Computed properties of K2ZnSnBi2 (P3m1)

K2ZnSnBi2 was built from K2PbSnAs2 (P3m1) by replacing As by Bi, then replacing Pb by Zn.

Method
The geometry is from PBEsol (our DFT code, 420 eV cutoff) under symmetry constraints. Values from the hybrid HSE06 (our DFT code), the machine-learned potential PET-MAD-S 1.6 and r2SCAN (our DFT code) follow a separate relaxation.

Computing times, on virtual CPUs of a shared AMD EPYC server
Method | k-points | One run
PBEsol (our DFT code) | 10×10×3 | 58 s on 1 CPU
r2SCAN (our DFT code) | 10×10×3 | 50 s on 1 CPU
TASK (VASP) | 10×10×3 | not given
HSE06 (our DFT code) | 10×10×3 | 76 s on 8 CPUs
HISS (our DFT code) | 10×10×3 | 74 s on 8 CPUs
PET-MAD-S 1.6 | n/a | under 1 s on 1 CPU
One run is the wall time to compute the 6-atom cell from scratch, at fixed geometry with those k-points, plus any analysis of its bands, orbitals and charges, which differs between methods.

An atom moved by 0.8 Å as the cell relaxed, so its bonds may not be those that it was built with.

Structure
{"space_group": "P3m1 (No. 156)", "abc_angstrom": [4.588, 4.588, 12.325], "angles": [90, 90, 120], "sites": [["K", "1a", 0, 0, 0.9936], ["K", "1b", 0.3333, 0.6667, 0.5112], ["Bi", "1a", 0, 0, 0.3191], ["Bi", "1b", 0.3333, 0.6667, 0.7918], ["Sn", "1c", 0.6667, 0.3333, 0.202], ["Zn", "1c", 0.6667, 0.3333, 0.7736]]}

Stability
At 0 K, PBEsol finds it unstable against strain.

Properties
Property | Method and value
Formation energy (eV/atom) | PBEsol gives −0.209, HSE06 gives −0.280, PET-MAD-S 1.6 gives −0.321, r2SCAN gives −0.310
Volume per atom (Å³) | PBEsol gives 37.45, HSE06 gives 38.77, PET-MAD-S 1.6 gives 37.90, r2SCAN gives 38.33
Highest TO phonon at Γ (cm⁻¹) | PBEsol gives 176, HSE06 gives 175, PET-MAD-S 1.6 gives 173, r2SCAN gives 174

It has no band gap in PBEsol. It has none in HSE06 or HISS either.